Relaxed structures: CaBr2

One point defect at a time was put into CaBr2: Ca vacancy; Br vacancy; Cu interstitial. The perfect cell has 24 atoms. Its lattice was held, and the atoms relaxed.

CaBr2 (P42/mnm), relaxed in r2SCAN (VASP):
{"group": "P4_2/mnm", "cell": {"a": 6.814, "c": 4.368}, "sites": [["Br", "4g", 0.198, 0.198, 0.5], ["Ca", "2a", 0, 0, 0]]}

A neutral Ca vacancy in CaBr2 (P42/mnm), 24-atom cell, spin-polarized, relaxed in r2SCAN (VASP):
{"group": "Immm", "cell": {"a": 9.637, "b": 9.637, "c": 17.472}, "sites": [["Br", "4g", 0, 0.2968, 0], ["Br", "4h", 0, 0.3016, 0.5], ["Br", "8l", 0, 0.3018, 0.2481], ["Br", "8m", 0.1973, 0, 0.3744], ["Br", "8m", 0.2015, 0, 0.1248], ["Ca", "2c", 0, 0, 0.5], ["Ca", "4i", 0, 0, 0.2457], ["Ca", "4j", 0, 0.5, 0.1209], ["Ca", "4j", 0, 0.5, 0.3742]]}

A neutral Ca vacancy in CaBr2 (P42/mnm), 24-atom cell, spin-polarized, relaxed in PBEsol (GPAW):
{"group": "Immm", "cell": {"a": 9.536, "b": 9.536, "c": 17.332}, "sites": [["Br", "4g", 0, 0.2964, 0], ["Br", "4h", 0, 0.3021, 0.5], ["Br", "8l", 0, 0.3026, 0.2478], ["Br", "8m", 0.1965, 0, 0.3741], ["Br", "8m", 0.2011, 0, 0.1246], ["Ca", "2c", 0, 0, 0.5], ["Ca", "4i", 0, 0, 0.2451], ["Ca", "4j", 0, 0.5, 0.1199], ["Ca", "4j", 0, 0.5, 0.3739]]}

A neutral Br vacancy in CaBr2 (P42/mnm), 24-atom cell, spin-polarized, relaxed in r2SCAN (VASP):
{"group": "Imm2", "cell": {"a": 9.637, "b": 17.472, "c": 9.637}, "sites": [["Br", "2a", 0, 0, 0.7976], ["Br", "2b", 0, 0.5, 0.1972], ["Br", "2b", 0, 0.5, 0.8026], ["Br", "4d", 0, 0.2457, 0.8048], ["Br", "4d", 0, 0.2501, 0.1992], ["Br", "8e", 0.1976, 0.1243, 0.4917], ["Br", "8e", 0.1983, 0.3754, 0.5068], ["Ca", "2a", 0, 0, 0.4869], ["Ca", "2b", 0, 0.5, 0.4999], ["Ca", "4d", 0, 0.1197, 0.0072], ["Ca", "4d", 0, 0.25, 0.5026], ["Ca", "4d", 0, 0.3738, 0.9983]]}

A neutral Br vacancy in CaBr2 (P42/mnm), 24-atom cell, spin-polarized, relaxed in PBEsol (GPAW):
{"group": "Imm2", "cell": {"a": 9.536, "b": 17.332, "c": 9.536}, "sites": [["Br", "2a", 0, 0, 0.1968], ["Br", "2a", 0, 0, 0.8033], ["Br", "2b", 0, 0.5, 0.2019], ["Br", "4d", 0, 0.2502, 0.8015], ["Br", "4d", 0, 0.2542, 0.1948], ["Br", "8e", 0.1972, 0.3757, 0.5087], ["Br", "8e", 0.198, 0.1246, 0.4924], ["Ca", "2a", 0, 0, 0.4999], ["Ca", "2b", 0, 0.5, 0.5131], ["Ca", "4d", 0, 0.1262, 0.0016], ["Ca", "4d", 0, 0.2501, 0.4976], ["Ca", "4d", 0, 0.3799, 0.9938]]}

A neutral Cu interstitial in CaBr2 (P42/mnm), 24-atom cell, spin-polarized, relaxed in r2SCAN (VASP):
{"group": "I-4", "cell": {"a": 9.637, "c": 17.472}, "sites": [["Br", "8g", 0.0445, 0.752, 0.8153], ["Br", "8g", 0.0516, 0.7494, 0.5615], ["Br", "8g", 0.0536, 0.7252, 0.0688], ["Br", "8g", 0.0595, 0.7572, 0.3125], ["Ca", "8g", 0.2401, 0.758, 0.6899], ["Ca", "8g", 0.2432, 0.7519, 0.9394], ["Cu", "2a", 0, 0, 0]]}

A neutral Cu interstitial in CaBr2 (P42/mnm), 24-atom cell, spin-polarized, relaxed in PBEsol (GPAW):
{"group": "I-4", "cell": {"a": 9.536, "c": 17.332}, "sites": [["Br", "8g", 0.0432, 0.7513, 0.3152], ["Br", "8g", 0.0521, 0.7472, 0.0605], ["Br", "8g", 0.0538, 0.7329, 0.5698], ["Br", "8g", 0.0614, 0.756, 0.8133], ["Ca", "8g", 0.2381, 0.7593, 0.1902], ["Ca", "8g", 0.2409, 0.7519, 0.4395], ["Cu", "2b", 0, 0, 0.5]]}
